Relaxed structures: ZrTi4N5

A uniaxial stress strained ZrTi4N5 along [100]. Positive strain is tensile. Indices refer to the conventional cell of the ordered crystal (I4/m). On the cubic axes of the simpler crystal in which Ti and Zr aren't told apart, [100] is of the type <310>. The atoms and the rest of the lattice relaxed, so that the only stress is the imposed one.

ZrTi4N5 (I4/m), -1.5% uniaxial strain along [100], relaxed in PBEsol:
{"group": "C2/m", "cell": {"a": 9.5, "b": 4.309, "c": 6.671, "beta": 134.32}, "sites": [["N", "2b", 0, 0.5, 0], ["N", "4i", 0.1032, 0, 0.4117], ["N", "4i", 0.1918, 0.5, 0.7943], ["Ti", "4i", 0.0988, 0.5, 0.4017], ["Ti", "4i", 0.1972, 0, 0.7961], ["Zr", "2a", 0, 0, 0]]}

ZrTi4N5 (I4/m), -3% uniaxial strain along [100], relaxed in PBEsol:
{"group": "C2/m", "cell": {"a": 9.42, "b": 4.319, "c": 6.569, "beta": 133.56}, "sites": [["N", "2b", 0, 0.5, 0], ["N", "4i", 0.1036, 0, 0.4125], ["N", "4i", 0.1917, 0.5, 0.7939], ["Ti", "4i", 0.0992, 0.5, 0.4017], ["Ti", "4i", 0.1977, 0, 0.7969], ["Zr", "2a", 0, 0, 0]]}

ZrTi4N5 (I4/m), -4.5% uniaxial strain along [100], relaxed in PBEsol:
{"group": "C2/m", "cell": {"a": 9.342, "b": 4.329, "c": 6.468, "beta": 132.75}, "sites": [["N", "2b", 0, 0.5, 0], ["N", "4i", 0.104, 0, 0.4132], ["N", "4i", 0.1916, 0.5, 0.7937], ["Ti", "4i", 0.0996, 0.5, 0.4018], ["Ti", "4i", 0.1984, 0, 0.7978], ["Zr", "2a", 0, 0, 0]]}

ZrTi4N5 (I4/m), -4.5% uniaxial strain along [100], other dimensions held, relaxed in PBEsol:
{"group": "C2/m", "cell": {"a": 9.364, "b": 4.297, "c": 6.467, "beta": 133.68}, "sites": [["N", "2b", 0, 0.5, 0], ["N", "4i", 0.1039, 0, 0.7943], ["N", "4i", 0.1916, 0.5, 0.5894], ["Ti", "4i", 0.0992, 0.5, 0.7969], ["Ti", "4i", 0.1982, 0, 0.5979], ["Zr", "2a", 0, 0, 0]]}
